Computed properties of Pb2Zr3O8 (C2/m)

This crystal was built from Ca2Zr3O8 (C2/m) by replacing Ca by Pb.

Method
VASP relaxed the cell in r2SCAN, with PBE PAW potentials (O, Zr_sv, Pb_d), a 520 eV cutoff, Gaussian smearing of 0.02 eV. That geometry also served for the hybrid HSE06 (VASP). A copy was also relaxed with PBEsol (VASP) and the machine-learned potential SevenNet-l3i5.

Computing times, on virtual CPUs of a shared AMD EPYC server
Method | k-points | One run
r2SCAN (VASP) | 5×5×5 | not given
r2SCAN (GPAW) | 5×5×5 | 21 min on 8 CPUs
PBEsol (VASP) | 5×5×5 | not given
mBEEF (VASP) | 5×5×5 | not given
mBJ (VASP) | 5×5×5 | not given
HSE06 (VASP) | 3×3×3 | not given
HSE06+BSE (VASP) | 4×4×5 | not given
SevenNet-l3i5 | n/a | under 1 s on 1 CPU
One run is the wall time to compute the 13-atom cell from scratch, at fixed geometry with those k-points, plus any analysis of its bands, orbitals and charges, which differs between methods. The time of a method with +BSE in its name includes its semilocal bands and screening, but not the run whose gap it borrows.

Spin-orbit coupling is left out of the properties listed below, though the crystal holds Pb.

Structure
Monoclinic, C2/m (No. 12), with a = 12.302 Å, b = 6.492 Å, c = 5.557 Å, β = 110.3°
O 4i (0.0886, 0, 0.399), 4i (0.4005, 0, 0.551), 8j (0.4038, 0.272, 0.106)
Pb 4i (0.7030, 0, 0.152)
Zr 2a (0, 0, 0), 4h (0, 0.259, 1/2)

Zr has 6 O at 2.07 to 2.18 Å; Pb has 6 O at 2.36 to 2.97 Å.

Stability
At 0 K, SevenNet-l3i5 finds no imaginary vibration in a supercell of 26 atoms.

Properties
Band gap (eV): r2SCAN gives 3.60, HSE06 gives 4.45, PBEsol gives 3.08
Formation energy (eV/atom): r2SCAN gives −2.939, PBEsol gives −2.745, SevenNet-l3i5 gives −2.606
Volume per atom (Å³): r2SCAN gives 16.01, PBEsol gives 15.62, SevenNet-l3i5 gives 16.49
Harmonic-mean electron mass (m_e): r2SCAN gives 1.410, PBEsol gives 1.265
Harmonic-mean hole mass (m_e): r2SCAN gives 0.80, PBEsol gives 0.78

In r2SCAN the gap is indirect; the valence edge is mainly O p and Pb s; the conduction edge is mainly Zr d. Excitons were added by the Bethe-Salpeter equation (HSE06+BSE, in VASP), on PBEsol bands moved rigidly to the gap of HSE06. The equation's k-mesh and limited bands can put its refractive index 5% off, or 10% near the absorption edge. HSE06's gap is often 1 to 3 eV too narrow in a wide-gap crystal, and about 1 eV in a thin film, which puts the excitons too low by as much, and an index up to 15% too high. In HSE06+BSE, the mean refractive index at 589 nm is 2.34.